Relaxed structures: MgSnO2

Films of MgSnO2 were cut with (010) or (100) faces. Each has the bulk's composition, and bare surfaces. Indices refer to the conventional cell of the ordered crystal (Ama2). The in-plane lattice was held at the bulk's, and all atoms relaxed.

MgSnO2 (Ama2), relaxed in HSE06:
{"group": "Ama2", "cell": {"a": 8.141, "b": 7.315, "c": 9.339}, "sites": [["Mg", "4a", 0, 0, 0.9982], ["Mg", "4b", 0.25, 0.2584, 0.9725], ["O", "4b", 0.25, 0.0138, 0.5436], ["O", "4b", 0.25, 0.4868, 0.4828], ["O", "8c", 0.0074, 0.2696, 0.9913], ["Sn", "4a", 0, 0, 0.6328], ["Sn", "4b", 0.25, 0.2227, 0.3876]]}

MgSnO2 (Ama2), relaxed in PBEsol:
{"group": "Ama2", "cell": {"a": 8.159, "b": 7.373, "c": 8.904}, "sites": [["Mg", "4a", 0, 0, 0.0075], ["Mg", "4b", 0.25, 0.2575, 0.9687], ["O", "4b", 0.25, 0.0139, 0.5397], ["O", "4b", 0.25, 0.4871, 0.4921], ["O", "8c", 0.0072, 0.2685, 0.9877], ["Sn", "4a", 0, 0, 0.6354], ["Sn", "4b", 0.25, 0.229, 0.381]]}

MgSnO2 (Ama2), relaxed in r2SCAN:
{"group": "Ama2", "cell": {"a": 8.156, "b": 7.292, "c": 9.259}, "sites": [["Mg", "4a", 0, 0, 0.9995], ["Mg", "4b", 0.25, 0.2594, 0.9698], ["O", "4b", 0.25, 0.0141, 0.5461], ["O", "4b", 0.25, 0.4865, 0.483], ["O", "8c", 0.0076, 0.2707, 0.9901], ["Sn", "4a", 0, 0, 0.6351], ["Sn", "4b", 0.25, 0.2211, 0.3864]]}

MgSnO2 (Ama2), relaxed in r2SCAN+rVV10:
{"group": "Ama2", "cell": {"a": 8.148, "b": 7.267, "c": 9.0}, "sites": [["Mg", "4a", 0, 0, 0.0037], ["Mg", "4b", 0.25, 0.2589, 0.9675], ["O", "4b", 0.25, 0.0148, 0.5461], ["O", "4b", 0.25, 0.4852, 0.4871], ["O", "8c", 0.0078, 0.2713, 0.9879], ["Sn", "4a", 0, 0, 0.637], ["Sn", "4b", 0.25, 0.2226, 0.3829]]}

The (010) surface of MgSnO2 (Ama2), 9.3 Å film, relaxed in HSE06:
40
Lattice="9.3383 0 0 0 8.1425 0 0 0 20.623" pbc="T T F"
O 8.893 2.036 6.554
O 4.789 6.107 6.576
O 4.799 2.036 6.732
Mg 4.803 4.1 6.668
O 8.875 6.107 6.728
Mg 4.803 8.113 6.668
Sn 8.061 0.043 6.764
Sn 8.061 4.028 6.764
Sn 1.024 6.107 8.2
O 0.035 0.058 8.353
Mg 0.303 2.036 8.383
O 0.035 4.014 8.353
Mg 4.802 6.107 8.522
O 4.743 4.121 8.641
O 4.743 8.093 8.641
Sn 5.645 2.036 8.663
O 4.21 2.036 10.209
O 0.236 6.107 10.232
Mg 0.099 0 10.312
Sn 3.402 0 10.312
Mg 0.099 4.071 10.312
Sn 3.402 4.071 10.312
O 0.236 2.036 10.391
O 4.21 6.107 10.414
O 4.743 0.05 11.982
O 4.743 4.022 11.982
Sn 5.645 6.107 11.96
Mg 4.802 2.036 12.101
Mg 0.303 6.107 12.24
O 0.035 4.129 12.27
O 0.035 8.085 12.27
Sn 1.024 2.036 12.423
O 8.875 2.036 13.895
Sn 8.061 4.114 13.859
O 4.799 6.107 13.891
Sn 8.061 8.1 13.859
Mg 4.803 0.029 13.955
O 4.789 2.036 14.047
Mg 4.803 4.042 13.955
O 8.893 6.107 14.069

The (010) surface of MgSnO2 (Ama2), 9.3 Å film, relaxed in PBEsol:
40
Lattice="8.9026 0 0 0 8.1593 0 0 0 20.623" pbc="T T F"
O 8.577 2.04 6.499
Mg 4.492 4.107 6.642
O 4.496 6.12 6.555
Mg 4.492 8.132 6.642
Sn 7.696 0.052 6.689
O 4.485 2.04 6.709
Sn 7.696 4.027 6.689
O 8.495 6.12 6.689
Sn 1.023 6.12 8.245
O 0.047 0.055 8.344
O 0.047 4.025 8.344
Mg 0.334 2.04 8.376
Mg 4.65 6.12 8.512
Sn 5.458 2.04 8.6
O 4.586 4.132 8.624
O 4.586 8.107 8.624
O 4.07 2.04 10.203
O 0.113 6.12 10.237
Sn 3.236 0 10.312
Mg 8.842 0 10.312
Sn 3.236 4.08 10.312
Mg 8.842 4.08 10.312
O 0.113 2.04 10.386
O 4.07 6.12 10.42
O 4.586 0.052 11.999
O 4.586 4.027 11.999
Sn 5.458 6.12 12.023
Mg 4.65 2.04 12.111
Mg 0.334 6.12 12.247
O 0.047 4.135 12.279
O 0.047 8.104 12.279
Sn 1.023 2.04 12.379
O 8.495 2.04 13.934
Sn 7.696 4.132 13.935
O 4.485 6.12 13.914
Sn 7.696 8.107 13.935
Mg 4.492 0.027 13.981
Mg 4.492 4.052 13.981
O 4.496 2.04 14.068
O 8.577 6.12 14.124

The (010) surface of MgSnO2 (Ama2), 9.3 Å film, relaxed in r2SCAN:
40
Lattice="9.2595 0 0 0 8.1561 0 0 0 20.623" pbc="T T F"
O 8.838 2.039 6.546
O 4.754 6.117 6.592
Sn 7.987 0.045 6.743
Sn 7.987 4.033 6.743
Mg 4.763 4.107 6.678
O 8.789 6.117 6.724
Mg 4.763 8.127 6.678
O 4.753 2.039 6.752
Sn 1.017 6.117 8.209
O 0.025 0.057 8.35
Mg 0.318 2.039 8.381
O 0.025 4.021 8.35
Mg 4.805 6.117 8.541
Sn 5.622 2.039 8.679
O 4.733 4.131 8.657
O 4.733 8.103 8.657
O 4.163 2.039 10.205
O 0.199 6.117 10.232
Mg 0.032 0 10.312
Sn 3.361 0 10.312
Mg 0.032 4.078 10.312
Sn 3.361 4.078 10.312
O 0.199 2.039 10.391
O 4.163 6.117 10.418
Sn 5.622 6.117 11.944
O 4.733 0.053 11.966
O 4.733 4.025 11.966
Mg 4.805 2.039 12.082
Mg 0.318 6.117 12.242
O 0.025 4.135 12.273
O 0.025 8.099 12.273
Sn 1.017 2.039 12.414
Mg 4.763 0.029 13.945
O 8.789 2.039 13.899
Mg 4.763 4.049 13.945
Sn 7.987 4.123 13.88
O 4.753 6.117 13.871
Sn 7.987 8.111 13.88
O 4.754 2.039 14.031
O 8.838 6.117 14.077

The (010) surface of MgSnO2 (Ama2), 9.3 Å film, relaxed in r2SCAN+rVV10:
40
Lattice="9.0002 0 0 0 8.1485 0 0 0 20.623" pbc="T T F"
O 8.654 2.037 6.532
O 4.58 6.111 6.597
Sn 7.779 0.052 6.711
Sn 7.779 4.022 6.711
Mg 4.58 4.104 6.682
O 8.568 6.111 6.719
Mg 4.58 8.119 6.682
O 4.563 2.037 6.771
Sn 1.014 6.111 8.242
O 0.029 0.057 8.352
Mg 0.335 2.037 8.391
O 0.029 4.018 8.352
Mg 4.705 6.111 8.543
Sn 5.501 2.037 8.662
O 4.638 4.13 8.662
O 4.638 8.092 8.662
O 4.067 2.037 10.199
O 0.132 6.111 10.227
Sn 3.264 0 10.312
Mg 8.946 0 10.312
Sn 3.264 4.074 10.312
Mg 8.946 4.074 10.312
O 0.132 2.037 10.396
O 4.067 6.111 10.424
O 4.638 0.056 11.961
O 4.638 4.018 11.961
Sn 5.501 6.111 11.961
Mg 4.705 2.037 12.08
Mg 0.335 6.111 12.232
O 0.029 4.131 12.271
O 0.029 8.092 12.271
Sn 1.014 2.037 12.381
Mg 4.58 0.03 13.941
O 8.568 2.037 13.904
Mg 4.58 4.045 13.941
Sn 7.779 4.127 13.912
O 4.563 6.111 13.852
Sn 7.779 8.096 13.912
O 4.58 2.037 14.026
O 8.654 6.111 14.091

The (100) surface of MgSnO2 (Ama2), 14.5 Å film, relaxed in HSE06:
28
Lattice="5.9298 -0.0961 0 -1.328 5.78 0 0 0 25.39" pbc="T T F"
O 2.471 2.78 6.536
Mg 1.145 1.362 6.631
Sn 2.529 4.847 6.678
O 4.458 5.612 6.695
Sn 3.267 2.171 8.53
O 1.277 1.437 8.612
O 3.087 4.329 8.713
Mg 4.6 5.636 8.685
Sn 0.509 2.216 10.626
O 5.823 0.062 10.681
O 2.608 2.513 10.65
Mg 3.107 4.418 10.703
Mg 5.901 -0.072 12.695
O 1.176 1.599 12.72
Sn 3.273 2.055 12.695
O 3.282 4.201 12.67
O 5.752 -0.024 14.709
Mg 0.927 1.726 14.687
O 2.687 2.61 14.74
Sn 2.54 4.725 14.764
Mg 0.047 0.012 16.705
O 1.01 1.763 16.678
O 3.462 4.136 16.779
Sn 3.158 2.037 16.86
O 0.04 0.156 18.696
Sn 0.387 2.201 18.712
Mg 3.508 4.281 18.759
O 2.397 2.689 18.854

The (100) surface of MgSnO2 (Ama2), 14.5 Å film, relaxed in PBEsol:
28
Lattice="5.7793 0.0642 0 -1.1399 5.6661 0 0 0 25.39" pbc="T T F"
O 2.486 2.813 6.522
Mg 1.173 1.36 6.609
Sn 2.589 4.889 6.662
O 4.547 5.613 6.676
Sn 3.274 2.207 8.532
O 1.277 1.446 8.599
O 3.108 4.383 8.703
Mg -1.093 5.571 8.676
Sn 0.477 2.211 10.605
O 2.58 2.572 10.643
O 5.717 0.18 10.677
Mg 3.112 4.48 10.697
O 1.148 1.637 12.718
Sn 3.251 2.111 12.695
O 3.278 4.267 12.672
Mg -1.135 5.662 12.695
O 5.653 0.101 14.713
Mg 0.905 1.754 14.693
O 2.661 2.672 14.747
Sn 2.576 4.804 14.785
O 0.999 1.778 16.687
Mg -1.037 5.64 16.714
O 3.491 4.18 16.791
Sn 3.162 2.069 16.859
O 0.096 0.115 18.714
Sn 0.397 2.181 18.728
Mg 3.553 4.3 18.781
O 2.405 2.713 18.868

The (100) surface of MgSnO2 (Ama2), 14.5 Å film, relaxed in r2SCAN:
28
Lattice="5.8924 -0.0797 0 -1.3042 5.7468 0 0 0 25.39" pbc="T T F"
O 2.466 2.772 6.526
Mg 1.162 1.329 6.621
Sn 2.504 4.837 6.672
O 4.446 5.57 6.695
Sn 3.277 2.171 8.525
O 1.29 1.413 8.608
O 3.04 4.329 8.716
Mg 4.592 5.598 8.687
Sn 0.513 2.219 10.609
O 2.621 2.496 10.645
O 5.775 0.081 10.681
Mg 3.053 4.425 10.707
Mg 5.862 -0.055 12.695
O 1.165 1.613 12.715
Sn 3.27 2.043 12.695
O 3.253 4.192 12.675
O 5.71 0.002 14.71
Mg 0.895 1.76 14.683
O 2.692 2.584 14.745
Sn 2.525 4.703 14.781
Mg 0.068 0.011 16.703
O 0.986 1.793 16.674
O 3.474 4.112 16.782
Sn 3.147 2.01 16.865
O 0.066 0.159 18.695
Sn 0.379 2.212 18.718
Mg 3.53 4.254 18.769
O 2.39 2.678 18.865

The (100) surface of MgSnO2 (Ama2), 14.5 Å film, relaxed in r2SCAN+rVV10:
28
Lattice="5.7836 -0.008 0 -1.2114 5.6553 0 0 0 25.39" pbc="T T F"
O 2.469 2.76 6.529
Mg 1.187 1.292 6.615
Sn 2.505 4.814 6.672
O 4.453 5.511 6.7
Sn 3.264 2.172 8.538
O 1.287 1.408 8.607
O 3.009 4.321 8.721
Mg 4.589 5.561 8.691
Sn 0.497 2.215 10.599
O 2.598 2.496 10.646
O 5.679 0.148 10.682
Mg 3.019 4.43 10.709
Mg 5.757 0.014 12.695
O 1.142 1.631 12.715
Sn 3.238 2.053 12.695
O 3.215 4.191 12.675
O 5.609 0.062 14.708
Mg 0.867 1.773 14.681
O 2.672 2.587 14.744
Sn 2.509 4.701 14.791
Mg 0.088 0.001 16.699
O 0.972 1.804 16.669
O 3.463 4.095 16.783
Sn 3.127 2.002 16.852
O 0.108 0.145 18.69
Sn 0.385 2.195 18.718
Mg 3.555 4.218 18.775
O 2.386 2.658 18.861
